Relaxed structures: Ge3Si3N8

One point defect at a time was put into Ge3Si3N8: N vacancy (next to 3 Si); H interstitial. The perfect cell has 28 atoms. Its lattice was held, and the atoms relaxed.

A neutral N vacancy (next to 3 Si) in Ge3Si3N8 (P31c), 28-atom cell, spin-polarized, relaxed in PBE (VASP):
{"group": "P3", "cell": {"a": 8.023, "c": 5.832}, "sites": [["Ge", "3d", 0.0801, 0.5133, 0.6967], ["Ge", "3d", 0.5123, 0.0791, 0.1963], ["N", "1a", 0, 0, 0.4891], ["N", "1b", "1/3", "2/3", 0.6073], ["N", "1c", "2/3", "1/3", 0.11], ["N", "3d", 0.0046, 0.7002, 0.7373], ["N", "3d", 0.063, 0.3963, 0.9759], ["N", "3d", 0.305, 0.3008, 0.2371], ["N", "3d", 0.3914, 0.0584, 0.4747], ["Si", "3d", 0.082, 0.841, 0.9904], ["Si", "3d", 0.2484, 0.1649, 0.4901]]}

A neutral H interstitial in Ge3Si3N8 (P31c), 28-atom cell, spin-polarized, relaxed in PBE (VASP):
{"group": "P3", "cell": {"a": 8.023, "c": 5.832}, "sites": [["Ge", "3d", 0.2519, 0.096, 0.2046], ["Ge", "3d", 0.3996, 0.1698, 0.7083], ["H", "1c", "2/3", "1/3", 0.428], ["N", "1a", 0, 0, 0.1082], ["N", "1b", "1/3", "2/3", 0.0031], ["N", "1b", "1/3", "2/3", 0.4998], ["N", "1c", "2/3", "1/3", 0.6056], ["N", "3d", 0.0063, 0.2768, 0.4809], ["N", "3d", 0.0242, 0.6652, 0.25], ["N", "3d", 0.0289, 0.6674, 0.7503], ["N", "3d", 0.3978, 0.0607, 0.9862], ["Si", "3d", 0.0862, 0.5863, 0.0018], ["Si", "3d", 0.1659, 0.7452, 0.4996]]}
